Relaxed structures: HfTaCN

One point defect at a time was put into HfTaCN: N vacancy; Hf-on-Ta antisite. The perfect cell has 28 atoms. Its lattice was held, and the atoms relaxed.

A neutral N vacancy in HfTaCN (R3m), 28-atom cell, relaxed in PBEsol (VASP):
{"group": "R3", "cell": {"a": 8.369, "c": 15.542}, "sites": [["C", "3a", 0, 0, 0.288], ["C", "9b", 0.0474, 0.2382, 0.9543], ["C", "9b", 0.1426, 0.7137, 0.2886], ["Hf", "3a", 0, 0, 0.5381], ["Hf", "9b", 0.0473, 0.2384, 0.2036], ["Hf", "9b", 0.1375, 0.7142, 0.5383], ["N", "9b", 0.0485, 0.2379, 0.4508], ["N", "9b", 0.1433, 0.7143, 0.7842], ["Ta", "3a", 0, 0, 0.0331], ["Ta", "9b", 0.0485, 0.2448, 0.6988], ["Ta", "9b", 0.1436, 0.715, 0.0336]]}

A neutral Hf-on-Ta antisite in HfTaCN (R3m), 28-atom cell, relaxed in PBEsol (VASP):
{"group": "R3", "cell": {"a": 8.369, "c": 15.542}, "sites": [["C", "3a", 0, 0, 0.001], ["C", "9b", 0.0482, 0.2404, 0.6688], ["C", "9b", 0.1427, 0.7139, 0.002], ["Hf", "3a", 0, 0, 0.252], ["Hf", "3a", 0, 0, 0.7509], ["Hf", "9b", 0.0498, 0.2389, 0.9186], ["Hf", "9b", 0.1423, 0.7141, 0.2522], ["N", "3a", 0, 0, 0.499], ["N", "9b", 0.0475, 0.2382, 0.1654], ["N", "9b", 0.1418, 0.7165, 0.4986], ["Ta", "9b", 0.0459, 0.2357, 0.4133], ["Ta", "9b", 0.1443, 0.7126, 0.7468]]}
